Pd3Nb2S8 (Pbam)

Pd3Nb2S8 was derived from Pd3Nb2Se8 (Pbam) by replacing Se by S.

Our DFT code relaxed the cell in PBE, with our DFT code's soft PAW datasets, plane waves to 420 eV, Gaussian smearing of 0.02 eV. That geometry also served for the hybrid PBE0@PBE (GPAW). A copy was also relaxed with the machine-learned potential PET-OMat-S and r2SCAN (our DFT code).

Computing times, on virtual CPUs of a shared Intel Xeon (Granite Rapids) server
Method | k-points | One run
PBE (our DFT code) | 2×1×6 | 90 s on 2 CPUs
r2SCAN (our DFT code) | 2×1×6 | 80 s on 2 CPUs
PBE0@PBE (GPAW) | 1×1×3 | not given
PET-OMat-S | n/a | under 1 s on 1 CPU
One run is the wall time to compute the 26-atom cell from scratch, at fixed geometry with those k-points, plus any analysis of its bands, orbitals and charges, which differs between methods.

The PBE0@PBE k-mesh misses a band edge, which was reached by a step of 0.55 eV along the PBE bands. The formation energy's elemental references include the S8 molecule.

The crystal is orthorhombic, Pbam (No. 55), with a = 10.788 Å, b = 14.913 Å, c = 3.482 Å. Its sites are S 4g (0.2171, 0.0072, 0), 4g (0.0238, 0.1564, 0), 4h (0.2226, 0.2878, 1/2), 4h (0.4151, 0.1330, 1/2); Nb 4h (0.1886, 0.1259, 1/2); Pd 2a (0, 0, 0), 4g (0.3483, 0.2294, 0).

Property | Method and value
Band gap (eV) | PBE gives 0.67, PBE0@PBE gives 2.01, r2SCAN gives 0.82
Formation energy (eV/atom) | PBE gives −0.726, PET-OMat-S gives −0.704, r2SCAN gives −0.850
Volume per atom (Å³) | PBE gives 21.55, PET-OMat-S gives 21.59, r2SCAN gives 20.85
Bulk modulus (GPa) | PET-OMat-S gives 25
Harmonic-mean hole mass (m_e) | r2SCAN gives 0.78
Highest TO phonon at Γ (cm⁻¹) | PBE gives 383, PET-OMat-S gives 378

In PBE the gap is indirect; the valence edge is mainly S p and Pd d; the conduction edge is mainly Nb d.

At 0 K, PBE finds no imaginary vibration at the zone centre.